Relaxed structures: WMoN2

A uniaxial stress strained WMoN2 along [1-100]. Positive strain is tensile. Indices refer to the conventional cell of the ordered crystal (P63/mmc). The atoms and the rest of the lattice relaxed, so that the only stress is the imposed one.

WMoN2 (P63/mmc), +1% uniaxial strain along [1-100], relaxed in PBEsol (Quantum ESPRESSO):
{"group": "Cmcm", "cell": {"a": 2.82, "b": 4.949, "c": 11.391}, "sites": [["Mo", "4c", 0, 0.0011, 0.75], ["N", "8f", 0, 0.3315, 0.1282], ["W", "4a", 0, 0, 0]]}

WMoN2 (P63/mmc), +2% uniaxial strain along [1-100], relaxed in PBEsol (Quantum ESPRESSO):
{"group": "Cmcm", "cell": {"a": 2.812, "b": 4.998, "c": 11.368}, "sites": [["Mo", "4c", 0, 0.0021, 0.75], ["N", "8f", 0, 0.3298, 0.1282], ["W", "4a", 0, 0, 0]]}

WMoN2 (P63/mmc), +3% uniaxial strain along [1-100], relaxed in PBEsol (Quantum ESPRESSO):
{"group": "Cmcm", "cell": {"a": 2.804, "b": 5.047, "c": 11.343}, "sites": [["Mo", "4c", 0, 0.0032, 0.75], ["N", "8f", 0, 0.3282, 0.1281], ["W", "4a", 0, 0, 0]]}

WMoN2 (P63/mmc), +3% uniaxial strain along [1-100], other dimensions held, relaxed in PBEsol (Quantum ESPRESSO):
{"group": "Cmcm", "cell": {"a": 2.829, "b": 5.047, "c": 11.414}, "sites": [["Mo", "4c", 0, 0.0027, 0.75], ["N", "8f", 0, 0.3295, 0.1281], ["W", "4a", 0, 0, 0]]}
